Relaxed structures: CrPd3Co2O6

Biaxial strain was applied to CrPd3Co2O6 in the (001) plane. Positive strain is tensile. Indices refer to the conventional cell of the ordered crystal (C2/m). On the hexagonal axes of the simpler crystal in which Cr and Co aren't told apart, (001) is of the type {0001}. The atoms and the rest of the lattice relaxed, so that the only stress is the imposed one.

CrPd3Co2O6 (C2/m), -1.5% biaxial strain in the (001) plane, spin-polarized, relaxed in PBEsol:
{"group": "C2/m", "cell": {"a": 4.837, "b": 8.379, "c": 6.204, "beta": 105.08}, "sites": [["Co", "4h", 0, 0.1666, 0.5], ["Cr", "2d", 0, 0.5, 0.5], ["O", "4i", 0.104, 0, 0.3324], ["O", "8j", 0.1141, 0.3302, 0.3324], ["Pd", "2a", 0, 0, 0], ["Pd", "4g", 0, 0.3299, 0]]}

CrPd3Co2O6 (C2/m), -0.75% biaxial strain in the (001) plane, spin-polarized, relaxed in PBEsol:
{"group": "C2/m", "cell": {"a": 4.874, "b": 8.443, "c": 6.182, "beta": 105.25}, "sites": [["Co", "4h", 0, 0.1666, 0.5], ["Cr", "2d", 0, 0.5, 0.5], ["O", "4i", 0.1043, 0, 0.3336], ["O", "8j", 0.1145, 0.3302, 0.3335], ["Pd", "2a", 0, 0, 0], ["Pd", "4g", 0, 0.3297, 0]]}

CrPd3Co2O6 (C2/m), +0.75% biaxial strain in the (001) plane, spin-polarized, relaxed in PBEsol:
{"group": "C2/m", "cell": {"a": 4.947, "b": 8.57, "c": 6.139, "beta": 105.6}, "sites": [["Co", "4h", 0, 0.1666, 0.5], ["Cr", "2d", 0, 0.5, 0.5], ["O", "4i", 0.1052, 0, 0.3359], ["O", "8j", 0.1152, 0.3301, 0.3359], ["Pd", "2a", 0, 0, 0], ["Pd", "4g", 0, 0.3292, 0]]}

CrPd3Co2O6 (C2/m), +1.5% biaxial strain in the (001) plane, spin-polarized, relaxed in PBEsol:
{"group": "C2/m", "cell": {"a": 4.984, "b": 8.634, "c": 6.118, "beta": 105.78}, "sites": [["Co", "4h", 0, 0.1666, 0.5], ["Cr", "2d", 0, 0.5, 0.5], ["O", "4i", 0.1056, 0, 0.3371], ["O", "8j", 0.1156, 0.3301, 0.337], ["Pd", "2a", 0, 0, 0], ["Pd", "4g", 0, 0.329, 0]]}

CrPd3Co2O6 (C2/m), +1.5% biaxial strain in the (001) plane, other dimensions held, spin-polarized, relaxed in PBEsol:
{"group": "C2/m", "cell": {"a": 4.984, "b": 8.634, "c": 6.167, "beta": 105.65}, "sites": [["Co", "4h", 0, 0.1666, 0.5], ["Cr", "2d", 0, 0.5, 0.5], ["O", "4i", 0.1056, 0, 0.3366], ["O", "8j", 0.1154, 0.3301, 0.3366], ["Pd", "2a", 0, 0, 0], ["Pd", "4g", 0, 0.329, 0]]}
